Relaxed structures: RhPt

Biaxial strain was applied to RhPt in the (0001) plane. Positive strain is tensile. Indices refer to the conventional cell of the ordered crystal (R-3m). On the cubic axes of the simpler crystal in which Rh and Pt aren't told apart, (0001) is of the type {111}. The atoms and the rest of the lattice relaxed, so that the only stress is the imposed one.

RhPt (R-3m), -1.6% biaxial strain in the (0001) plane, relaxed in PBEsol (VASP):
{"group": "R-3m", "cell": {"a": 2.685, "c": 13.464}, "sites": [["Pt", "3a", 0, 0, 0], ["Rh", "3b", 0, 0, 0.5]]}

RhPt (R-3m), -1.6% biaxial strain in the (0001) plane, relaxed in r2SCAN (our DFT code):
{"group": "R-3m", "cell": {"a": 2.701, "c": 13.572}, "sites": [["Pt", "3a", 0, 0, 0], ["Rh", "3b", 0, 0, 0.5]]}

RhPt (R-3m), -1.6% biaxial strain in the (0001) plane, relaxed in PBE (CP2K):
{"group": "R-3m", "cell": {"a": 2.723, "c": 13.675}, "sites": [["Pt", "3a", 0, 0, 0], ["Rh", "3b", 0, 0, 0.5]]}

RhPt (R-3m), -0.8% biaxial strain in the (0001) plane, relaxed in PBEsol (VASP):
{"group": "R-3m", "cell": {"a": 2.706, "c": 13.367}, "sites": [["Pt", "3a", 0, 0, 0], ["Rh", "3b", 0, 0, 0.5]]}

RhPt (R-3m), -0.8% biaxial strain in the (0001) plane, relaxed in r2SCAN (our DFT code):
{"group": "R-3m", "cell": {"a": 2.723, "c": 13.465}, "sites": [["Pt", "3a", 0, 0, 0], ["Rh", "3b", 0, 0, 0.5]]}

RhPt (R-3m), -0.8% biaxial strain in the (0001) plane, relaxed in PBE (CP2K):
{"group": "R-3m", "cell": {"a": 2.745, "c": 13.581}, "sites": [["Pt", "3a", 0, 0, 0], ["Rh", "3b", 0, 0, 0.5]]}

RhPt (R-3m), +0.8% biaxial strain in the (0001) plane, relaxed in PBEsol (VASP):
{"group": "R-3m", "cell": {"a": 2.75, "c": 13.191}, "sites": [["Pt", "3a", 0, 0, 0], ["Rh", "3b", 0, 0, 0.5]]}

RhPt (R-3m), +0.8% biaxial strain in the (0001) plane, relaxed in r2SCAN (our DFT code):
{"group": "R-3m", "cell": {"a": 2.767, "c": 13.272}, "sites": [["Pt", "3a", 0, 0, 0], ["Rh", "3b", 0, 0, 0.5]]}

RhPt (R-3m), +0.8% biaxial strain in the (0001) plane, relaxed in PBE (CP2K):
{"group": "R-3m", "cell": {"a": 2.789, "c": 13.405}, "sites": [["Pt", "3a", 0, 0, 0], ["Rh", "3b", 0, 0, 0.5]]}

RhPt (R-3m), +1.6% biaxial strain in the (0001) plane, relaxed in PBEsol (VASP):
{"group": "R-3m", "cell": {"a": 2.772, "c": 13.11}, "sites": [["Pt", "3a", 0, 0, 0], ["Rh", "3b", 0, 0, 0.5]]}

RhPt (R-3m), +1.6% biaxial strain in the (0001) plane, relaxed in r2SCAN (our DFT code):
{"group": "R-3m", "cell": {"a": 2.789, "c": 13.187}, "sites": [["Pt", "3a", 0, 0, 0], ["Rh", "3b", 0, 0, 0.5]]}

RhPt (R-3m), +1.6% biaxial strain in the (0001) plane, relaxed in PBE (CP2K):
{"group": "R-3m", "cell": {"a": 2.811, "c": 13.324}, "sites": [["Pt", "3a", 0, 0, 0], ["Rh", "3b", 0, 0, 0.5]]}

RhPt (R-3m), +1.6% biaxial strain in the (0001) plane, other dimensions held, relaxed in PBEsol (VASP):
{"group": "R-3m", "cell": {"a": 2.772, "c": 13.276}, "sites": [["Pt", "3a", 0, 0, 0], ["Rh", "3b", 0, 0, 0.5]]}

RhPt (R-3m), +1.6% biaxial strain in the (0001) plane, other dimensions held, relaxed in r2SCAN (our DFT code):
{"group": "R-3m", "cell": {"a": 2.789, "c": 13.365}, "sites": [["Pt", "3a", 0, 0, 0], ["Rh", "3b", 0, 0, 0.5]]}

RhPt (R-3m), +1.6% biaxial strain in the (0001) plane, other dimensions held, relaxed in PBE (CP2K):
{"group": "R-3m", "cell": {"a": 2.811, "c": 13.491}, "sites": [["Pt", "3a", 0, 0, 0], ["Rh", "3b", 0, 0, 0.5]]}
